Relaxed structures: Mg2SSe

Biaxial strain was applied to Mg2SSe in the (100) plane. Positive strain is tensile. Indices refer to the conventional cell of the ordered crystal (P-4m2). On the cubic axes of the simpler crystal in which S and Se aren't told apart, (100) is of the type {110}. The atoms and the rest of the lattice relaxed, so that the only stress is the imposed one.

Mg2SSe (P-4m2), relaxed in rSCAN (VASP):
{"group": "P-4m2", "cell": {"a": 4.096, "c": 5.783}, "sites": [["Mg", "2g", 0, 0.5, 0.2629], ["S", "1c", 0.5, 0.5, 0.5], ["Se", "1a", 0, 0, 0]]}

Mg2SSe (P-4m2), +0.5% biaxial strain in the (100) plane, relaxed in r2SCAN (VASP):
{"group": "Pmm2", "cell": {"a": 4.082, "b": 4.12, "c": 5.816}, "sites": [["Mg", "1b", 0, 0.5, 0.2618], ["Mg", "1c", 0.5, 0, 0.7365], ["S", "1d", 0.5, 0.5, 0.5008], ["Se", "1a", 0, 0, 0.0009]]}

Mg2SSe (P-4m2), +0.5% biaxial strain in the (100) plane, relaxed in PBEsol (VASP):
{"group": "Pmm2", "cell": {"a": 4.079, "b": 4.119, "c": 5.811}, "sites": [["Mg", "1b", 0, 0.5, 0.2622], ["Mg", "1c", 0.5, 0, 0.7359], ["S", "1d", 0.5, 0.5, 0.5009], ["Se", "1a", 0, 0, 0.0009]]}

Mg2SSe (P-4m2), +0.5% biaxial strain in the (100) plane, relaxed in rSCAN (VASP):
{"group": "Pmm2", "cell": {"a": 4.078, "b": 4.116, "c": 5.812}, "sites": [["Mg", "1b", 0, 0.5, 0.262], ["Mg", "1c", 0.5, 0, 0.7364], ["S", "1d", 0.5, 0.5, 0.5008], ["Se", "1a", 0, 0, 0.0008]]}

Mg2SSe (P-4m2), +1% biaxial strain in the (100) plane, relaxed in r2SCAN (VASP):
{"group": "Pmm2", "cell": {"a": 4.065, "b": 4.141, "c": 5.845}, "sites": [["Mg", "1b", 0, 0.5, 0.2609], ["Mg", "1c", 0.5, 0, 0.7358], ["S", "1d", 0.5, 0.5, 0.5016], ["Se", "1a", 0, 0, 0.0017]]}

Mg2SSe (P-4m2), +1% biaxial strain in the (100) plane, relaxed in PBEsol (VASP):
{"group": "Pmm2", "cell": {"a": 4.06, "b": 4.139, "c": 5.84}, "sites": [["Mg", "1b", 0, 0.5, 0.2612], ["Mg", "1c", 0.5, 0, 0.7352], ["S", "1d", 0.5, 0.5, 0.5018], ["Se", "1a", 0, 0, 0.0018]]}

Mg2SSe (P-4m2), +1% biaxial strain in the (100) plane, relaxed in rSCAN (VASP):
{"group": "Pmm2", "cell": {"a": 4.062, "b": 4.136, "c": 5.841}, "sites": [["Mg", "1b", 0, 0.5, 0.2611], ["Mg", "1c", 0.5, 0, 0.7357], ["S", "1d", 0.5, 0.5, 0.5016], ["Se", "1a", 0, 0, 0.0016]]}

Mg2SSe (P-4m2), +1.5% biaxial strain in the (100) plane, relaxed in r2SCAN (VASP):
{"group": "Pmm2", "cell": {"a": 4.049, "b": 4.161, "c": 5.874}, "sites": [["Mg", "1b", 0, 0.5, 0.2601], ["Mg", "1c", 0.5, 0, 0.7351], ["S", "1d", 0.5, 0.5, 0.5024], ["Se", "1a", 0, 0, 0.0025]]}

Mg2SSe (P-4m2), +1.5% biaxial strain in the (100) plane, relaxed in PBEsol (VASP):
{"group": "Pmm2", "cell": {"a": 4.042, "b": 4.16, "c": 5.869}, "sites": [["Mg", "1b", 0, 0.5, 0.2603], ["Mg", "1c", 0.5, 0, 0.7344], ["S", "1d", 0.5, 0.5, 0.5026], ["Se", "1a", 0, 0, 0.0026]]}

Mg2SSe (P-4m2), +1.5% biaxial strain in the (100) plane, relaxed in rSCAN (VASP):
{"group": "Pmm2", "cell": {"a": 4.045, "b": 4.156, "c": 5.87}, "sites": [["Mg", "1b", 0, 0.5, 0.2602], ["Mg", "1c", 0.5, 0, 0.735], ["S", "1d", 0.5, 0.5, 0.5023], ["Se", "1a", 0, 0, 0.0024]]}

Mg2SSe (P-4m2), +1.5% biaxial strain in the (100) plane, other dimensions held, relaxed in r2SCAN (VASP):
{"group": "Pmm2", "cell": {"a": 4.1, "b": 4.161, "c": 5.874}, "sites": [["Mg", "1b", 0, 0.5, 0.2612], ["Mg", "1c", 0.5, 0, 0.7362], ["S", "1d", 0.5, 0.5, 0.5012], ["Se", "1a", 0, 0, 0.0013]]}

Mg2SSe (P-4m2), +1.5% biaxial strain in the (100) plane, other dimensions held, relaxed in PBEsol (VASP):
{"group": "Pmm2", "cell": {"a": 4.098, "b": 4.16, "c": 5.869}, "sites": [["Mg", "1b", 0, 0.5, 0.2616], ["Mg", "1c", 0.5, 0, 0.7357], ["S", "1d", 0.5, 0.5, 0.5013], ["Se", "1a", 0, 0, 0.0014]]}

Mg2SSe (P-4m2), +1.5% biaxial strain in the (100) plane, other dimensions held, relaxed in rSCAN (VASP):
{"group": "Pmm2", "cell": {"a": 4.095, "b": 4.156, "c": 5.87}, "sites": [["Mg", "1b", 0, 0.5, 0.2614], ["Mg", "1c", 0.5, 0, 0.7361], ["S", "1d", 0.5, 0.5, 0.5012], ["Se", "1a", 0, 0, 0.0013]]}
